Relaxed structures: ZnS

Hydrostatic pressure was applied to ZnS. The atoms and the lattice relaxed at each pressure.

ZnS (P63mc), at 2.5 GPa, relaxed in r2SCAN (VASP):
{"group": "P6_3mc", "cell": {"a": 3.771, "c": 49.286}, "sites": [["S", "2a", 0, 0, 0.0468], ["S", "2a", 0, 0, 0.172], ["S", "2a", 0, 0, 0.3594], ["S", "2b", "1/3", "2/3", 0.1095], ["S", "2b", "1/3", "2/3", 0.2969], ["S", "2b", "1/3", "2/3", 0.4843], ["S", "2b", "1/3", "2/3", 0.7344], ["S", "2b", "1/3", "2/3", 0.9218], ["Zn", "2a", 0, 0, 0.1251], ["Zn", "2a", 0, 0, 0.3125], ["Zn", "2a", 0, 0, 0.4999], ["Zn", "2b", "1/3", "2/3", 0.0625], ["Zn", "2b", "1/3", "2/3", 0.25], ["Zn", "2b", "1/3", "2/3", 0.4374], ["Zn", "2b", "1/3", "2/3", 0.6876], ["Zn", "2b", "1/3", "2/3", 0.875]]}

ZnS (P63mc), at 5 GPa, relaxed in r2SCAN (VASP):
{"group": "P6_3mc", "cell": {"a": 3.738, "c": 48.874}, "sites": [["S", "2a", 0, 0, 0.0467], ["S", "2a", 0, 0, 0.172], ["S", "2a", 0, 0, 0.3594], ["S", "2b", "1/3", "2/3", 0.1094], ["S", "2b", "1/3", "2/3", 0.297], ["S", "2b", "1/3", "2/3", 0.4843], ["S", "2b", "1/3", "2/3", 0.7344], ["S", "2b", "1/3", "2/3", 0.9218], ["Zn", "2a", 0, 0, 0.1251], ["Zn", "2a", 0, 0, 0.3126], ["Zn", "2a", 0, 0, 0.4998], ["Zn", "2b", "1/3", "2/3", 0.0625], ["Zn", "2b", "1/3", "2/3", 0.2501], ["Zn", "2b", "1/3", "2/3", 0.4374], ["Zn", "2b", "1/3", "2/3", 0.6876], ["Zn", "2b", "1/3", "2/3", 0.875]]}

ZnS (P63mc), at 7.5 GPa, relaxed in r2SCAN (VASP):
{"group": "P6_3mc", "cell": {"a": 3.709, "c": 48.493}, "sites": [["S", "2a", 0, 0, 0.0466], ["S", "2a", 0, 0, 0.1719], ["S", "2a", 0, 0, 0.3595], ["S", "2b", "1/3", "2/3", 0.1093], ["S", "2b", "1/3", "2/3", 0.297], ["S", "2b", "1/3", "2/3", 0.4843], ["S", "2b", "1/3", "2/3", 0.7345], ["S", "2b", "1/3", "2/3", 0.9219], ["Zn", "2a", 0, 0, 0.125], ["Zn", "2a", 0, 0, 0.3127], ["Zn", "2a", 0, 0, 0.4998], ["Zn", "2b", "1/3", "2/3", 0.0623], ["Zn", "2b", "1/3", "2/3", 0.2502], ["Zn", "2b", "1/3", "2/3", 0.4375], ["Zn", "2b", "1/3", "2/3", 0.6876], ["Zn", "2b", "1/3", "2/3", 0.8751]]}

ZnS (P63mc), at 7.5 GPa, relaxed in PBEsol (GPAW):
{"group": "P6_3mc", "cell": {"a": 3.688, "c": 48.205}, "sites": [["S", "2a", 0, 0, 0.0468], ["S", "2a", 0, 0, 0.1719], ["S", "2a", 0, 0, 0.3594], ["S", "2b", "1/3", "2/3", 0.1094], ["S", "2b", "1/3", "2/3", 0.2969], ["S", "2b", "1/3", "2/3", 0.4843], ["S", "2b", "1/3", "2/3", 0.7344], ["S", "2b", "1/3", "2/3", 0.9218], ["Zn", "2a", 0, 0, 0.1251], ["Zn", "2a", 0, 0, 0.3125], ["Zn", "2a", 0, 0, 0.4999], ["Zn", "2b", "1/3", "2/3", 0.0625], ["Zn", "2b", "1/3", "2/3", 0.25], ["Zn", "2b", "1/3", "2/3", 0.4375], ["Zn", "2b", "1/3", "2/3", 0.6876], ["Zn", "2b", "1/3", "2/3", 0.875]]}

ZnS (P63mc), at 10 GPa, relaxed in r2SCAN (VASP):
{"group": "P6_3mc", "cell": {"a": 3.682, "c": 48.139}, "sites": [["S", "2a", 0, 0, 0.0467], ["S", "2a", 0, 0, 0.1719], ["S", "2a", 0, 0, 0.3594], ["S", "2b", "1/3", "2/3", 0.1094], ["S", "2b", "1/3", "2/3", 0.2969], ["S", "2b", "1/3", "2/3", 0.4844], ["S", "2b", "1/3", "2/3", 0.7344], ["S", "2b", "1/3", "2/3", 0.9219], ["Zn", "2a", 0, 0, 0.125], ["Zn", "2a", 0, 0, 0.3126], ["Zn", "2a", 0, 0, 0.4999], ["Zn", "2b", "1/3", "2/3", 0.0624], ["Zn", "2b", "1/3", "2/3", 0.25], ["Zn", "2b", "1/3", "2/3", 0.4376], ["Zn", "2b", "1/3", "2/3", 0.6875], ["Zn", "2b", "1/3", "2/3", 0.8751]]}
